Relaxed structures: GeC

Hydrostatic pressure was applied to GeC. The atoms and the lattice relaxed at each pressure.

GeC (P3m1), relaxed in PBEsol (GPAW):
{"group": "P3m1", "cell": {"a": 3.234, "c": 13.241}, "sites": [["C", "1a", 0, 0, 0.5495], ["C", "1a", 0, 0, 0.9505], ["C", "1b", "1/3", "2/3", 0.1502], ["C", "1b", "1/3", "2/3", 0.7499], ["C", "1c", "2/3", "1/3", 0.3499], ["Ge", "1a", 0, 0, 0.3997], ["Ge", "1a", 0, 0, 0.8002], ["Ge", "1b", "1/3", "2/3", 0.0004], ["Ge", "1b", "1/3", "2/3", 0.5997], ["Ge", "1c", "2/3", "1/3", 0.2001]]}

GeC (P3m1), at 5 GPa, relaxed in r2SCAN (VASP):
{"group": "P3m1", "cell": {"a": 3.201, "c": 13.113}, "sites": [["C", "1a", 0, 0, 0.5494], ["C", "1a", 0, 0, 0.9505], ["C", "1b", "1/3", "2/3", 0.1502], ["C", "1b", "1/3", "2/3", 0.7499], ["C", "1c", "2/3", "1/3", 0.3498], ["Ge", "1a", 0, 0, 0.3997], ["Ge", "1a", 0, 0, 0.8002], ["Ge", "1b", "1/3", "2/3", 0.0005], ["Ge", "1b", "1/3", "2/3", 0.5997], ["Ge", "1c", "2/3", "1/3", 0.2001]]}

GeC (P3m1), at 5 GPa, relaxed in PBEsol (GPAW):
{"group": "P3m1", "cell": {"a": 3.207, "c": 13.133}, "sites": [["C", "1a", 0, 0, 0.5495], ["C", "1a", 0, 0, 0.9505], ["C", "1b", "1/3", "2/3", 0.1501], ["C", "1b", "1/3", "2/3", 0.7499], ["C", "1c", "2/3", "1/3", 0.3499], ["Ge", "1a", 0, 0, 0.3998], ["Ge", "1a", 0, 0, 0.8002], ["Ge", "1b", "1/3", "2/3", 0.0004], ["Ge", "1b", "1/3", "2/3", 0.5997], ["Ge", "1c", "2/3", "1/3", 0.2001]]}

GeC (P3m1), at 10 GPa, relaxed in r2SCAN (VASP):
{"group": "P3m1", "cell": {"a": 3.177, "c": 13.013}, "sites": [["C", "1a", 0, 0, 0.5494], ["C", "1a", 0, 0, 0.9505], ["C", "1b", "1/3", "2/3", 0.1502], ["C", "1b", "1/3", "2/3", 0.7499], ["C", "1c", "2/3", "1/3", 0.3498], ["Ge", "1a", 0, 0, 0.3997], ["Ge", "1a", 0, 0, 0.8002], ["Ge", "1b", "1/3", "2/3", 0.0005], ["Ge", "1b", "1/3", "2/3", 0.5997], ["Ge", "1c", "2/3", "1/3", 0.2001]]}

GeC (P3m1), at 10 GPa, relaxed in PBEsol (GPAW):
{"group": "P3m1", "cell": {"a": 3.183, "c": 13.037}, "sites": [["C", "1a", 0, 0, 0.5494], ["C", "1a", 0, 0, 0.9504], ["C", "1b", "1/3", "2/3", 0.1501], ["C", "1b", "1/3", "2/3", 0.7499], ["C", "1c", "2/3", "1/3", 0.3498], ["Ge", "1a", 0, 0, 0.3998], ["Ge", "1a", 0, 0, 0.8002], ["Ge", "1b", "1/3", "2/3", 0.0004], ["Ge", "1b", "1/3", "2/3", 0.5997], ["Ge", "1c", "2/3", "1/3", 0.2001]]}

GeC (P3m1), at 20 GPa, relaxed in r2SCAN (VASP):
{"group": "P3m1", "cell": {"a": 3.135, "c": 12.842}, "sites": [["C", "1a", 0, 0, 0.5494], ["C", "1a", 0, 0, 0.9505], ["C", "1b", "1/3", "2/3", 0.1502], ["C", "1b", "1/3", "2/3", 0.7499], ["C", "1c", "2/3", "1/3", 0.3498], ["Ge", "1a", 0, 0, 0.3997], ["Ge", "1a", 0, 0, 0.8003], ["Ge", "1b", "1/3", "2/3", 0.0005], ["Ge", "1b", "1/3", "2/3", 0.5997], ["Ge", "1c", "2/3", "1/3", 0.2001]]}

GeC (P3m1), at 20 GPa, relaxed in PBEsol (GPAW):
{"group": "P3m1", "cell": {"a": 3.142, "c": 12.868}, "sites": [["C", "1a", 0, 0, 0.5494], ["C", "1a", 0, 0, 0.9504], ["C", "1b", "1/3", "2/3", 0.1501], ["C", "1b", "1/3", "2/3", 0.7499], ["C", "1c", "2/3", "1/3", 0.3498], ["Ge", "1a", 0, 0, 0.3998], ["Ge", "1a", 0, 0, 0.8002], ["Ge", "1b", "1/3", "2/3", 0.0005], ["Ge", "1b", "1/3", "2/3", 0.5997], ["Ge", "1c", "2/3", "1/3", 0.2001]]}
